Relaxed structures: In3Ga2Sn2

Films of In3Ga2Sn2 were cut with (100) or (110) faces. Each has the bulk's composition, and bare surfaces. Indices refer to the conventional cell of the ordered crystal (C2/m). The in-plane lattice was held at the bulk's, and all atoms relaxed.

In3Ga2Sn2 (C2/m), relaxed in PBEsol:
{"group": "C2/m", "cell": {"a": 10.187, "b": 5.1, "c": 6.405, "beta": 92.87}, "sites": [["Ga", "4i", 0.1234, 0, 0.4321], ["In", "2a", 0, 0, 0], ["In", "4i", 0.2011, 0.5, 0.1722], ["Sn", "4i", 0.1016, 0.5, 0.6977]]}

The (100) surface of In3Ga2Sn2 (C2/m), 10.2 Å film, relaxed in PBEsol:
14
Lattice="5.0994 0 0 0 6.4014 0 0 0 22.1809" pbc="T T F"
In 0 4.907 6.513
Ga 2.55 3.288 7.205
Sn 0 1.601 7.494
In 2.55 6.045 8.385
Sn 0 3.987 9.538
Ga 2.55 2.25 9.767
In 0 0.643 10.609
In 2.55 5 11.572
Ga 0 3.393 12.413
Sn 2.55 1.656 12.643
In 0 5.999 13.796
Sn 2.55 4.042 14.687
Ga 0 2.354 14.976
In 2.55 0.736 15.668

The (110) surface of In3Ga2Sn2 (C2/m), 9.1 Å film, relaxed in PBEsol:
14
Lattice="6.4014 0.0011 0 -0.2519 5.6933 0 0 0 21.1918" pbc="T T F"
Sn 4 5.497 7.024
In 1.078 0.66 7.166
Ga 3.579 2.376 8.061
In -0.112 3.396 8.09
Ga 2.351 4.543 9.135
In 5.273 0.348 9.789
Sn 1.606 1.471 10.253
Sn 4.291 3.061 10.939
In 0.624 4.184 11.403
Ga 3.293 5.682 12.056
In 6.008 1.137 13.102
Ga 2.317 2.156 13.131
In 4.818 3.872 14.026
Sn 1.644 4.729 14.168
